Relaxed structures: SnSe

In SnSe, one Sn atom in 16 was replaced by Ag, Au or Bi. All runs used one cell of 32 atoms, in which the atoms and the lattice relaxed.

Ag substituting for Sn in SnSe (Fm-3m), 1 in 16, relaxed in PBE (GPAW):
{"group": "Im-3m", "cell": {"a": 12.026}, "sites": [["Ag", "2a", 0, 0, 0], ["Se", "8c", 0.25, 0.25, 0.25], ["Se", "12d", 0, 0.25, 0.5], ["Se", "12e", 0, 0, 0.2461], ["Sn", "6b", 0, 0, 0.5], ["Sn", "24h", 0, 0.248, 0.248]]}

Au substituting for Sn in SnSe (Fm-3m), 1 in 16, relaxed in PBE (GPAW):
32
Lattice="6.0983 6.0189 6.0983 6.1065 -6.0352 6.1065 6.0531 6.027 -6.0613" pbc="T T T"
Au 7.053 6.018 -5.036
Sn 6.026 3.023 -2.972
Sn 9.158 6.024 -2.932
Se 5.969 3.017 -0.061
Sn 6.204 -0.003 0.035
Sn 3.062 2.985 -0.009
Sn 9.211 2.977 0.019
Se 12.05 3.013 -0.04
Se 9.026 6.032 -0.046
Sn 9.21 9.065 0.014
Se 12.05 9.055 -0.04
Sn 12.164 6.025 0.074
Se 5.99 0.005 2.998
Sn 9.029 -0.007 3.046
Se 9.046 3.016 3.012
Se 15.131 3.01 3.041
Sn 9.074 6.02 2.992
Se 12.075 6.033 3.016
Se 15.128 9.034 3.038
Sn 12.126 2.977 3.132
Sn 15.208 6.015 3.118
Sn 6.055 -3.051 3.183
Se 11.868 0.004 3.178
Sn 6.051 3.038 3.182
Se 9.206 6.031 5.831
Se 9.052 0.006 6.047
Se 12.074 3.009 6.039
Sn 9.163 3.015 6.096
Se 15.122 6.022 6.071
Sn 12.17 -0.011 6.274
Se 12.108 -0.005 9.094
Se 15.147 3.008 9.115

Bi substituting for Sn in SnSe (Fm-3m), 1 in 16, spin-polarized, relaxed in PBE (GPAW):
{"group": "Im-3m", "cell": {"a": 12.124}, "sites": [["Bi", "2a", 0, 0, 0], ["Se", "8c", 0.25, 0.25, 0.25], ["Se", "12d", 0, 0.25, 0.5], ["Se", "12e", 0, 0, 0.249], ["Sn", "6b", 0, 0, 0.5], ["Sn", "24h", 0, 0.2509, 0.2509]]}
